Crystal record: Mg5Rh4Ga2 (P-1)

The starting structure is a calculated one from the Alexandria database (agm005682924).

Our DFT code relaxed the cell in r2SCAN, with our DFT code's soft PAW datasets, plane waves to 500 eV, Gaussian smearing of 0.1 eV. That geometry also served for the hybrid HSE06 (our DFT code). A copy was also relaxed with PBEsol (our DFT code) and the machine-learned potential PET-OMat-S.

Computing times, on virtual CPUs of a shared AMD EPYC server
Method | k-points | One run
r2SCAN (our DFT code) | 10×4×4 | 1.9 min on 1 CPU
r2SCAN (VASP) | 10×4×4 | not given
PBEsol (our DFT code) | 10×4×4 | 72 s on 1 CPU
r2SCAN+D3(BJ)-ATM+SOC (our DFT code) | 10×4×4 | 1.7 min on 4 CPUs
v2-sregTM (VASP) | 10×4×4 | not given
HSE06 (our DFT code) | 10×4×4 | 81 s on 6 CPUs
HISS (our DFT code) | 10×4×4 | 83 s on 6 CPUs
PET-OMat-S | n/a | under 1 s on 1 CPU
One run is the wall time to compute the 11-atom cell from scratch, at fixed geometry with those k-points, plus any analysis of its bands, orbitals and charges, which differs between methods.

HSE06 tends to make a metal's bands too wide and its moments too large, so a GGA is often nearer to measurement. The density of states is a broadened average over interpolated bands, and can be 20% or more from the value at the Fermi level itself.

Property | r2SCAN | HSE06 | PBEsol | PET-OMat-S
Formation energy (eV/atom) | −0.545 | n/a | −0.503 | −0.506
Volume per atom (Å³) | 16.09 | n/a | 15.96 | 16.52
Bulk modulus (GPa) | n/a | n/a | 108 | 98
Density of states within 0.4 eV of E_F (states/eV per atom) | 0.26 | 0.21 | 0.27 | n/a
Shear modulus (GPa) | n/a | n/a | 43 | 35
Debye temperature from elasticity (K) | n/a | n/a | 344 | 315
Highest phonon at Γ (cm⁻¹) | n/a | n/a | 329 | 314

It has no band gap in r2SCAN. It has none in HSE06 or HISS either.

At 0 K, PBEsol finds it unstable, with imaginary vibration at the zone centre (down to 56i cm⁻¹).

data_Mg5Rh4Ga2
_symmetry_space_group_name_H-M 'P-1'
_symmetry_Int_Tables_number 2
_cell_length_a 3.004
_cell_length_b 7.94
_cell_length_c 8.467
_cell_angle_alpha 62.7
_cell_angle_beta 80.87
_cell_angle_gamma 83.07
loop_
_atom_site_label
_atom_site_fract_x
_atom_site_fract_y
_atom_site_fract_z
Mg1 0 0 0
Mg2 0.0611 0.0445 0.3167
Mg3 0.2802 0.6477 0.3374
Ga1 0.0579 0.5604 0.8173
Rh1 0.3988 0.2549 0.4428
Rh2 0.5489 0.2927 0.0235